Computed properties of Nb4SeTe7 (Pm)

This crystal was built from W4SeTe7 (Pm; itself made from WTe2 by substitution) by replacing W by Nb.

How was it computed?
VASP relaxed the cell in PBE+D3(BJ), with PBE PAW potentials (Se, Nb_sv, Te), a 450 eV cutoff, Gaussian smearing of 0.1 eV.

Computing times, on virtual CPUs of a shared server
Method | k-points | One run
PBE+D3(BJ) (VASP) | 5×9×3 | 5 min on 2 CPUs
r2SCAN+rVV10 (VASP) | 5×9×3 | 4.9 min on 6 CPUs
One run is the wall time to compute the 12-atom cell from scratch, at fixed geometry with those k-points, plus any analysis of its bands, orbitals and charges, which differs between methods.

The density of states is a broadened average over interpolated bands, and can be 20% or more from the value at the Fermi level itself.

Where are the atoms?
Monoclinic, Pm (No. 6), with a = 6.597 Å, b = 3.451 Å, c = 13.098 Å, β = 90.9°
Se 1a (0.670, 0, 0.1067)
Te 1b (0.805, 1/2, 0.8948), 1a (0.190, 0, 0.3965), 1b (0.686, 1/2, 0.3431), 1a (0.309, 0, 0.8544), 1a (0.838, 0, 0.6674), 1b (0.166, 1/2, 0.1712), 1b (0.333, 1/2, 0.6174)
Nb 1b (0.946, 1/2, 0.5121), 1a (0.044, 0, 0.0165), 1b (0.436, 1/2, 0.0099), 1a (0.576, 0, 0.5006)

What does the calculation predict?
Method | Formation energy (eV/atom) | Volume per atom (Å³) | Density of states within 0.4 eV of E_F (states/eV per atom)
PBE+D3(BJ) | −0.461 | 24.85 | 0.54

It has no band gap in PBE+D3(BJ), and the states at the Fermi level are mainly Nb d and Te p.